Computed properties of Sr2ZnNAs (P21/m)

The starting structure is a calculated one from the Alexandria database (agm005002454).

Method
VASP relaxed the cell in HSE06, with PBE PAW potentials (N, Zn, As, Sr_sv), a 520 eV cutoff, Gaussian smearing of 0.02 eV, 25% exact exchange screened at 0.2 1/Å, Pulay mixing, and energies, forces and stresses corrected to twice the k-points along each axis by r2SCAN's change. A copy was also relaxed with r2SCAN (VASP) and the machine-learned potential PET-MAD-S 1.6.

Computing times, on virtual CPUs of a shared Intel Xeon server
Method | k-points | One run
HSE06 (VASP) | 3×4×2 | 5.6 min on 16 CPUs
r2SCAN (VASP) | 4×7×3 | 2.8 min on 6 CPUs
MS-PBEl (VASP) | 4×7×3 | 8.1 min on 2 CPUs
N12-SX (VASP) | 2×4×2 | 2.5 min on 16 CPUs
PET-MAD-S 1.6 | n/a | under 1 s on 1 CPU
One run is the wall time to compute the 10-atom cell from scratch, at fixed geometry with those k-points, plus any analysis of its bands, orbitals and charges, which differs between methods. Semilocal runs correct the energies, forces and stresses of HSE06 (VASP) for a coarse k-mesh, and a single run's time leaves them out.

The HSE06 k-mesh is coarse, which can put its gap about 0.05 eV off.

Structure
data_Sr2ZnNAs
_symmetry_space_group_name_H-M 'P21/m'
_symmetry_Int_Tables_number 11
_cell_length_a 6.93
_cell_length_b 4.028
_cell_length_c 8.589
_cell_angle_alpha 90
_cell_angle_beta 108.02
_cell_angle_gamma 90
loop_
_atom_site_label
_atom_site_fract_x
_atom_site_fract_y
_atom_site_fract_z
N1 0.1729 0.25 0.1724
Zn1 0.464 0.25 0.2496
As1 0.3207 0.25 0.6989
Sr1 0.1822 0.75 0.3756
Sr2 0.8007 0.25 0.0337

Properties
Method | Band gap (eV) | Formation energy (eV/atom) | Volume per atom (Å³) | Bulk modulus (GPa)
HSE06 | 1.53 | −0.883 | 22.80 | n/a
r2SCAN | 1.09 | −1.013 | 22.72 | n/a
PET-MAD-S 1.6 | n/a | −1.021 | 22.60 | 54

In HSE06 the valence edge is mainly As p and N p. PBEsol in the program VASP disagrees on the band gap, giving 0.68 eV.

Stability
At 0 K, PBEsol in the program VASP finds no imaginary vibration at the zone centre.